Relaxed structures: Zr3Al

Films of Zr3Al with (111) faces were cut to different thicknesses. Each has the bulk's composition, and bare surfaces. The in-plane lattice was held at the bulk's, and all atoms relaxed.

The (111) surface of Zr3Al (Pm-3m), 5.0 Å film, relaxed in PBEsol (Quantum ESPRESSO):
8
Lattice="6.1204 0 0 -3.0602 5.3004 0 0 0 15.4998" pbc="T T F"
Al 3.06 1.767 6.524
Zr 0 1.826 6.63
Zr -1.479 4.388 6.63
Zr 1.479 4.388 6.63
Zr 1.581 0.913 8.87
Zr 4.539 0.913 8.87
Zr 3.06 3.475 8.87
Al 0 3.534 8.975

The (111) surface of Zr3Al (Pm-3m), 7.5 Å film, relaxed in PBEsol (Quantum ESPRESSO):
12
Lattice="6.1204 0 0 -3.0602 5.3004 0 0 0 17.9996" pbc="T T F"
Al 3.06 1.767 6.505
Zr 0 1.83 6.6
Zr -1.475 4.385 6.6
Zr 1.475 4.385 6.6
Zr 1.53 0.883 9
Zr 4.59 0.883 9
Al 0 3.534 9
Zr 3.06 3.534 9
Zr -1.475 2.682 11.4
Zr 1.475 2.682 11.4
Zr 0 5.237 11.4
Al 0 0 11.495

The (111) surface of Zr3Al (Pm-3m), 10.0 Å film, relaxed in PBEsol (Quantum ESPRESSO):
16
Lattice="6.1204 0 0 -3.0602 5.3004 0 0 0 20.4994" pbc="T T F"
Al 3.06 1.767 6.503
Zr 0 1.827 6.6
Zr -1.478 4.387 6.6
Zr 1.478 4.387 6.6
Zr 1.521 0.878 8.994
Zr 4.599 0.878 8.994
Al 0 3.534 8.993
Zr 3.06 3.544 8.994
Al 0 0 11.506
Zr -1.521 2.655 11.505
Zr 1.521 2.655 11.505
Zr 0 5.29 11.505
Zr 0 1.706 13.9
Zr -1.582 4.447 13.9
Zr 1.582 4.447 13.9
Al 3.06 1.767 13.996
